Fe2Sb2SeS (P-1)

This crystal was modelled from FeSbSe (P21/c) by replacing 50% of the Se by S in an ordered pattern.

How was it computed?
Structure relaxed by HSE06 in the program VASP. Relaxed separately: r2SCAN (VASP).

Computing times, on virtual CPUs of a shared AMD EPYC server
Method | k-points | One run
HSE06 (VASP) | 2×2×2 | 4.4 min on 16 CPUs
r2SCAN (VASP) | 5×4×5 | 7.8 min on 4 CPUs
MS-PBEl (VASP) | 5×4×5 | 7.3 min on 2 CPUs
mBJ (VASP) | 5×4×5 | 24 min on 2 CPUs
M06-2X (VASP) | 3×3×3 | 15 min on 16 CPUs
One run is the wall time to compute the 12-atom cell from scratch, at fixed geometry with those k-points, plus any analysis of its bands, orbitals and charges, which differs between methods. Semilocal runs correct the energies, forces and stresses of HSE06 (VASP) for a coarse k-mesh, and a single run's time leaves them out.

The properties listed below are for a state with no moment on Fe. Spin-orbit coupling is left out of the properties listed below, though the crystal holds Sb. The formation energy's elemental references include the S8 molecule. The HSE06 k-mesh is coarse, which can put its gap about 0.1 eV off.

Where are the atoms?
The crystal is triclinic (P-1). Its primitive cell in extended XYZ format, in Å:
12
Lattice="6.0522 -0.031 0.0456 -0.0295 6.0078 0.0275 -2.4176 0.039 5.5427" pbc="T T T"
Fe -0.472 3.079 3.864
Fe 4.077 2.937 1.752
Fe 2.886 0.109 4.45
Fe 0.719 5.907 1.166
S 0.051 3.808 1.837
S 3.555 2.208 3.779
Se 4.725 0.797 1.01
Se -1.12 5.219 4.606
Sb 0.648 0.843 3.487
Sb 2.957 5.173 2.128
Sb 1.816 3.8 4.87
Sb 1.789 2.216 0.746

What does the calculation predict?
Property | Method and value
Band gap (eV) | HSE06 gives 1.18, r2SCAN gives 0.74
Formation energy (eV/atom) | HSE06 gives −0.002, r2SCAN gives −0.200
Volume per atom (Å³) | HSE06 gives 16.85, r2SCAN gives 17.20

In HSE06 the gap is indirect; the conduction edge is mainly Fe d. M06-2X typically makes a semiconductor's gap 2.3 eV too wide. The hybrid M06-2X in the program VASP disagrees on the band gap, giving 2.79 eV. PBEsol in the program VASP disagrees on the formation energy, giving −0.432 eV/atom.

What is known of its stability?
At 0 K, the machine-learned potential MACE-MPA-0 finds no imaginary vibration at the zone centre. Its HSE06 energy of mixing from FeSbSe and FeSbS in the P21/c structure is +11 meV/atom.